Relaxed structures: ZrMo3Te8

In ZrMo3Te8, one Mo atom in 6 (site 2 of 3) was replaced by Fe or In. All runs used one cell of 24 atoms, in which the atoms and the lattice relaxed.

ZrMo3Te8 (Pm), relaxed in rVV10:
{"group": "Pm", "cell": {"a": 6.652, "b": 3.585, "c": 13.728, "beta": 93.35}, "sites": [["Mo", "1a", 0.1689, 0, 0.008], ["Mo", "1b", 0.3225, 0.5, 0.5033], ["Mo", "1b", 0.8086, 0.5, 0.9937], ["Te", "1a", 0.082, 0, 0.3901], ["Te", "1a", 0.4353, 0, 0.652], ["Te", "1a", 0.5735, 0, 0.1026], ["Te", "1a", 0.8949, 0, 0.8507], ["Te", "1b", 0.0837, 0.5, 0.151], ["Te", "1b", 0.4035, 0.5, 0.8975], ["Te", "1b", 0.5589, 0.5, 0.3413], ["Te", "1b", 0.9664, 0.5, 0.6148], ["Zr", "1a", 0.7019, 0, 0.495]]}

Fe substituting for Mo (site 2 of 3) in ZrMo3Te8 (Pm), 1 in 6, spin-polarized, relaxed in rVV10:
24
Lattice="0 -7.2802 0 6.6168 -3.6401 -0.0336 -0.6831 3.6401 13.554" pbc="T T T"
Fe 1.295 -7.28 0.061
Mo 1.25 -3.64 0.066
Te 3.931 -3.64 1.337
Te 3.763 -7.28 1.387
Te 0.611 -5.494 1.956
Te 0.611 -1.786 1.956
Te 3.557 -5.45 4.699
Te 3.557 -1.83 4.699
Te -0.008 -3.64 5.146
Te -0.002 0 5.181
Mo 4.169 -7.28 6.706
Mo 4.184 -3.64 6.724
Zr 1.62 -5.469 6.818
Zr 1.62 -1.811 6.818
Te 5.656 -5.471 8.266
Te 5.656 -1.809 8.266
Te 2.438 -3.64 8.89
Te 2.45 0 8.913
Te 5.531 -3.64 11.409
Te 5.437 -7.28 11.675
Te 2.156 -5.39 12.182
Te 2.156 -1.89 12.182
Mo 4.783 -5.263 13.454
Mo 4.783 -2.017 13.454

In substituting for Mo (site 2 of 3) in ZrMo3Te8 (Pm), 1 in 6, relaxed in rVV10:
24
Lattice="0 -7.421 0 6.7972 -3.7105 0.2782 -0.0367 3.7105 13.4834" pbc="T T T"
Mo 1.525 -3.711 0.104
Mo 5.738 -8.93 0.241
Mo 5.738 -5.912 0.241
Te 4.231 -3.711 1.522
Te 4.161 -7.421 1.801
Te 0.69 -5.468 2.016
Te 0.69 -1.953 2.016
Te 3.872 -5.543 4.888
Te 3.872 -1.878 4.888
Te 0.169 -3.711 5.186
Te 0.182 0 5.232
Mo 4.424 -7.421 6.869
Zr 1.79 -5.57 6.871
Mo 4.415 -3.711 6.919
Zr 1.79 -1.851 6.871
Te 5.865 -5.573 8.47
Te 5.865 -1.848 8.47
Te 2.585 0 8.914
Te 2.533 -3.71 8.952
Te 6.66 -3.711 11.692
Te 6.201 -7.421 11.869
Te 3.294 -5.682 12.093
Te 3.294 -1.739 12.093
In 1.58 -3.711 13.441
